Relaxed structures: Sn2AsPCl2

The amount of S in Sn2AsPCl2 was varied, by putting it in place of one As atom in cells of 48 and 24 atoms. In each cell the atoms and the lattice relaxed.

Sn2AsPCl2 (Pm), relaxed in rVV10 (our DFT code):
{"group": "Pm", "cell": {"a": 6.256, "b": 4.086, "c": 7.068, "beta": 90.04}, "sites": [["As", "1b", 0.7353, 0.5, 0.8891], ["Cl", "1a", 0.3172, 0, 0.0566], ["Cl", "1b", 0.3191, 0.5, 0.5534], ["P", "1a", 0.763, 0, 0.3891], ["Sn", "1a", 0.9315, 0, 0.0587], ["Sn", "1b", 0.9338, 0.5, 0.5531]]}

Sn2AsPCl2 (Pm), relaxed in r2SCAN+rVV10 (our DFT code):
{"group": "Pm", "cell": {"a": 6.371, "b": 4.0, "c": 6.92, "beta": 90.03}, "sites": [["As", "1b", 0.7473, 0.5, 0.8892], ["Cl", "1a", 0.3045, 0, 0.0559], ["Cl", "1b", 0.3055, 0.5, 0.5543], ["P", "1a", 0.7713, 0, 0.389], ["Sn", "1a", 0.9351, 0, 0.0582], ["Sn", "1b", 0.9362, 0.5, 0.5534]]}

Sn2AsPCl2 (Pm), relaxed in LDA (CP2K):
{"group": "Pm", "cell": {"a": 6.108, "b": 3.941, "c": 6.817, "beta": 90.02}, "sites": [["As", "1a", 0.7348, 0, 0.1106], ["Cl", "1a", 0.3186, 0, 0.447], ["Cl", "1b", 0.3172, 0.5, 0.9429], ["P", "1b", 0.7608, 0.5, 0.611], ["Sn", "1a", 0.9352, 0, 0.4461], ["Sn", "1b", 0.9334, 0.5, 0.9424]]}

S substituting for As in Sn2AsPCl2 (Pm), 12.5% S, relaxed in r2SCAN+D3(BJ) (our DFT code):
48
Lattice="11.783 1.9473 3.2246 1.6347 -10.0082 -7.0847 8.273 1.9722 -9.028" pbc="T T T"
P 13.1 -6.029 -11.951
Sn 15.58 -6.16 -11.537
As 9.727 -8.027 -11.097
P 9.747 -4.059 -10.934
Sn 12.249 -4.066 -10.587
Cl 19.594 -4.028 -10.271
As 6.384 -6.033 -10.099
Sn 8.946 -6.033 -9.6
Sn 8.907 -2.058 -9.629
Cl 16.312 -6.003 -9.318
Cl 16.312 -2.056 -9.327
Sn 5.595 -8.051 -8.629
Sn 5.596 -4.021 -8.637
Cl 12.924 -0.068 -8.384
Cl 12.978 -4.037 -8.348
Cl 9.58 -2.019 -7.371
Cl 9.512 1.982 -7.403
Cl 9.576 -6.041 -7.333
P 18.182 -0.1 -6.746
Cl 6.265 -8.016 -6.374
Cl 6.25 -4.043 -6.376
Cl 6.203 0.033 -6.399
As 14.822 -2.062 -5.949
P 14.875 -6.074 -5.797
P 14.844 1.949 -5.839
Cl 2.835 -6.006 -5.447
Sn 17.35 1.896 -5.44
As 11.47 -8.077 -5.011
As 11.444 -0.047 -5.012
P 11.482 -4.054 -4.861
Sn 14 -4.086 -4.496
Sn 14.009 -0.041 -4.518
P 8.155 -2.055 -3.903
S 8.243 -6.043 -3.619
Sn 10.657 1.973 -3.553
Sn 10.784 -6.058 -3.524
Sn 10.662 -2.062 -3.522
As 4.751 -4.041 -3.079
P 4.793 -0.017 -2.897
Sn 7.303 -0.063 -2.57
Sn 7.288 -3.958 -2.518
Cl 14.663 -0.002 -2.254
As 1.409 -2.025 -2.096
Sn 3.97 -2.011 -1.613
Cl 11.329 -2.031 -1.268
Cl 11.34 1.994 -1.298
Sn 0.626 -0.002 -0.651
Cl 7.993 -0.079 -0.317

S substituting for As in Sn2AsPCl2 (Pm), 12.5% S, relaxed in rVV10 (our DFT code):
48
Lattice="11.9587 2.0362 3.0857 1.6838 -10.2321 -7.0104 8.4852 2.0088 -8.9312" pbc="T T T"
P 13.376 -6.122 -11.928
Sn 15.911 -6.253 -11.505
As 9.931 -8.175 -11.095
P 9.973 -4.137 -10.882
Sn 12.517 -4.135 -10.526
Cl 19.962 -4.116 -10.169
As 6.533 -6.161 -10.066
Sn 9.123 -2.092 -9.561
Sn 9.148 -6.154 -9.529
Cl 16.654 -6.108 -9.229
Cl 16.662 -2.133 -9.219
Sn 5.731 -8.221 -8.553
Sn 5.745 -4.109 -8.55
Cl 13.219 -0.086 -8.264
Cl 13.252 -4.134 -8.23
Cl 9.731 2.009 -7.26
Cl 9.759 -6.191 -7.194
Cl 9.811 -2.055 -7.246
P 18.525 -0.055 -6.817
Cl 6.4 -8.213 -6.241
Cl 6.409 -4.178 -6.231
Cl 6.363 0.005 -6.248
As 15.096 -2.058 -6.055
P 15.143 -6.149 -5.889
P 15.146 2.036 -5.912
Sn 17.689 1.978 -5.488
Cl 2.899 -6.158 -5.31
As 11.64 -8.211 -5.128
As 11.656 -0.01 -5.103
P 11.683 -4.088 -4.935
Sn 14.251 -4.125 -4.561
Sn 14.278 0.005 -4.574
P 8.319 -2.067 -3.967
S 8.374 -6.135 -3.72
Sn 10.961 -6.142 -3.586
Sn 10.866 -2.063 -3.562
Sn 10.869 2.053 -3.594
As 4.827 -4.118 -3.168
P 4.89 0.011 -2.939
Sn 7.425 -4.018 -2.569
Sn 7.448 -0.038 -2.604
As 1.427 -2.05 -2.17
Cl 14.935 -0.004 -2.244
Sn 4.046 -2.036 -1.653
Cl 11.537 2.038 -1.267
Cl 11.527 -2.07 -1.249
Sn 0.635 0.013 -0.672
Cl 8.147 -0.091 -0.294

S substituting for As in Sn2AsPCl2 (Pm), 12.5% S, relaxed in r2SCAN+rVV10 (our DFT code):
48
Lattice="11.771 1.9524 3.2139 1.6301 -10.0034 -7.0692 8.2668 1.9686 -9.0007" pbc="T T T"
P 13.083 -6.023 -11.93
Sn 15.564 -6.152 -11.511
As 9.715 -8.019 -11.077
P 9.736 -4.056 -10.912
Sn 12.237 -4.062 -10.559
Cl 19.57 -4.028 -10.236
As 6.376 -6.029 -10.081
Sn 8.936 -6.029 -9.574
Sn 8.9 -2.056 -9.604
Cl 16.298 -5.994 -9.29
Cl 16.296 -2.061 -9.294
Sn 5.588 -8.045 -8.609
Sn 5.592 -4.02 -8.612
Cl 12.915 -0.071 -8.353
Cl 12.962 -4.037 -8.317
Cl 9.504 1.979 -7.371
Cl 9.56 -6.041 -7.303
Cl 9.571 -2.021 -7.343
P 18.163 -0.094 -6.736
Cl 6.255 -8.016 -6.351
Cl 6.199 0.026 -6.372
Cl 6.246 -4.05 -6.349
As 14.807 -2.054 -5.941
P 14.857 -6.063 -5.795
P 14.831 1.952 -5.832
Cl 2.828 -6.009 -5.427
Sn 17.335 1.899 -5.425
As 11.454 -8.067 -5.012
As 11.432 -0.043 -5.005
P 11.468 -4.045 -4.86
Sn 13.985 -4.077 -4.489
Sn 13.997 -0.036 -4.505
P 8.145 -2.049 -3.904
S 8.231 -6.033 -3.625
Sn 10.772 -6.05 -3.52
Sn 10.651 -2.057 -3.514
Sn 10.649 1.975 -3.541
As 4.743 -4.036 -3.081
P 4.788 -0.014 -2.898
Sn 7.297 -0.059 -2.565
Sn 7.279 -3.952 -2.516
Cl 14.65 0 -2.239
As 1.407 -2.02 -2.099
Sn 3.967 -2.008 -1.61
Cl 11.317 -2.03 -1.258
Cl 11.331 1.994 -1.284
Sn 0.626 0 -0.648
Cl 7.985 -0.083 -0.31

S substituting for As in Sn2AsPCl2 (Pm), 12.5% S, relaxed in LDA (CP2K):
48
Lattice="11.5396 1.927 3.0372 1.6325 -9.8404 -6.8266 8.1602 1.921 -8.697" pbc="T T T"
P 12.893 -5.923 -11.625
Sn 15.334 -6.057 -11.168
As 9.568 -7.894 -10.794
P 9.596 -3.996 -10.614
Sn 12.068 -3.995 -10.236
Cl 19.259 -3.975 -9.859
As 6.29 -5.933 -9.814
Sn 8.815 -5.944 -9.265
Sn 8.786 -2.029 -9.29
Cl 16.07 -5.885 -8.97
Cl 16.076 -2.062 -8.943
Sn 5.532 -7.908 -8.323
Sn 5.527 -3.968 -8.319
Cl 12.797 -3.98 -8.008
Cl 12.734 -0.104 -8.028
Cl 9.369 1.917 -7.06
Cl 9.434 -5.957 -7.002
Cl 9.446 -2.01 -7.037
P 17.849 -0.095 -6.631
Cl 6.191 -7.886 -6.079
Cl 6.179 -4.001 -6.065
Cl 6.128 0.027 -6.09
As 14.543 -2.024 -5.868
P 14.572 1.928 -5.751
P 14.6 -5.95 -5.715
Sn 17.048 1.873 -5.312
Cl 2.787 -5.926 -5.15
As 11.24 -7.922 -4.978
As 11.228 -0.041 -4.954
P 11.262 -3.976 -4.808
Sn 13.749 -4.001 -4.388
Sn 13.758 -0.039 -4.411
P 7.998 -2.015 -3.869
S 8.067 -5.934 -3.634
Sn 10.471 1.936 -3.465
Sn 10.594 -5.951 -3.445
Sn 10.474 -2.016 -3.45
As 4.654 -3.965 -3.084
P 4.707 -0.006 -2.869
Sn 7.154 -3.885 -2.455
Sn 7.186 -0.058 -2.5
Cl 14.419 0.006 -2.154
As 1.369 -1.986 -2.112
Sn 3.899 -1.978 -1.584
Cl 11.126 -2.006 -1.203
Cl 11.153 1.968 -1.214
Sn 0.61 -0.003 -0.638
Cl 7.872 -0.121 -0.256

S substituting for As in Sn2AsPCl2 (Pm), 25% S, relaxed in r2SCAN+D3(BJ) (our DFT code):
24
Lattice="-5.1207 -6.0886 -5.0849 -1.6461 -6.1443 7.1091 -8.355 4.0036 -4.1932" pbc="T T T"
Cl -12.165 -2.078 -7.663
As -10.362 -4.137 -5.239
P -10.358 -0.126 -5.164
Sn -7.789 -4.1 -4.769
Sn -7.824 -0.127 -4.792
P -13.628 -6.153 -4.143
Sn -11.135 -2.09 -3.806
Sn -11.129 -6.137 -3.728
Cl -7.187 -8.175 -2.475
Cl -7.157 -4.119 -2.503
Cl -7.175 -0.142 -2.505
Cl -10.465 -6.114 -1.47
Cl -10.491 -2.115 -1.544
As -1.9 -0.059 -1.137
As -5.359 -6.129 -0.103
P -5.224 -2.037 -0.003
Sn -2.709 -2.096 0.34
P -8.641 -8.29 0.978
S -8.447 -4.037 1.208
Sn -5.958 -4.032 1.311
Sn -6.154 -8.175 1.37
Sn -9.361 -1.988 2.29
Cl -5.489 -8.179 3.633
Cl -5.445 -4.083 3.597

S substituting for As in Sn2AsPCl2 (Pm), 25% S, relaxed in rVV10 (our DFT code):
24
Lattice="-5.151 -6.1965 -4.965 -1.7343 -6.2427 7.008 -8.4679 4.084 -4.0419" pbc="T T T"
Cl -12.305 -2.123 -7.348
As -10.506 -4.194 -5.146
P -10.493 -0.088 -5.043
Sn -7.877 -4.154 -4.653
Sn -7.912 -0.123 -4.632
P -13.82 -6.253 -4.014
Sn -11.289 -2.104 -3.671
Sn -11.276 -6.229 -3.574
Cl -7.266 -8.324 -2.293
Cl -7.235 -4.178 -2.33
Cl -7.239 -0.123 -2.291
Cl -10.63 -2.138 -1.353
Cl -10.592 -6.196 -1.264
As -1.956 -0.048 -1.194
As -5.458 -6.232 -0.155
P -5.34 -2.056 -0.007
Sn -2.774 -2.116 0.346
P -8.787 -8.398 0.975
S -8.629 -4.132 1.247
Sn -6.085 -4.107 1.321
Sn -6.25 -8.316 1.377
Sn -9.56 -2.02 2.32
Cl -5.587 -8.33 3.702
Cl -5.549 -4.174 3.665

S substituting for As in Sn2AsPCl2 (Pm), 25% S, relaxed in r2SCAN+rVV10 (our DFT code):
24
Lattice="-5.1121 -6.0818 -5.0693 -1.6474 -6.139 7.0933 -8.3431 4.0001 -4.1795" pbc="T T T"
Cl -12.142 -2.085 -7.636
As -10.347 -4.131 -5.225
P -10.345 -0.122 -5.154
Sn -7.776 -4.093 -4.752
Sn -7.811 -0.122 -4.782
P -13.609 -6.143 -4.134
Sn -11.119 -2.085 -3.79
Sn -11.111 -6.128 -3.71
Cl -7.183 -8.172 -2.453
Cl -7.142 -4.116 -2.485
Cl -7.168 -0.148 -2.491
Cl -10.479 -2.112 -1.525
Cl -10.45 -6.109 -1.449
As -1.9 -0.059 -1.139
As -5.355 -6.124 -0.105
P -5.218 -2.031 -0.008
Sn -2.704 -2.093 0.344
P -8.631 -8.28 0.973
S -8.439 -4.026 1.191
Sn -5.951 -4.027 1.308
Sn -6.146 -8.166 1.373
Sn -9.351 -1.984 2.286
Cl -5.482 -8.181 3.637
Cl -5.449 -4.081 3.598

S substituting for As in Sn2AsPCl2 (Pm), 25% S, relaxed in LDA (CP2K):
24
Lattice="-4.9843 -5.9739 -4.8503 -1.6555 -6.0286 6.8348 -8.1695 3.9354 -3.9711" pbc="T T T"
Cl -11.853 -2.065 -7.207
As -10.147 -4.052 -5.045
P -10.124 -0.098 -4.962
Sn -7.608 -4.01 -4.542
Sn -7.637 -0.125 -4.521
P -13.351 -6.042 -3.964
Sn -10.89 -2.039 -3.598
Sn -10.882 -6.012 -3.506
Cl -6.96 -4.024 -2.292
Cl -7.013 -8.027 -2.245
Cl -6.99 -0.137 -2.247
Cl -10.22 -5.987 -1.26
Cl -10.254 -2.045 -1.344
As -1.889 -0.044 -1.173
As -5.264 -6.012 -0.164
P -5.153 -1.999 -0.038
Sn -2.664 -2.038 0.341
P -8.487 -8.104 0.925
S -8.33 -3.985 1.131
Sn -6.022 -8.017 1.344
Sn -5.853 -3.971 1.286
Sn -9.211 -1.954 2.252
Cl -5.377 -8.038 3.606
Cl -5.368 -4.015 3.57
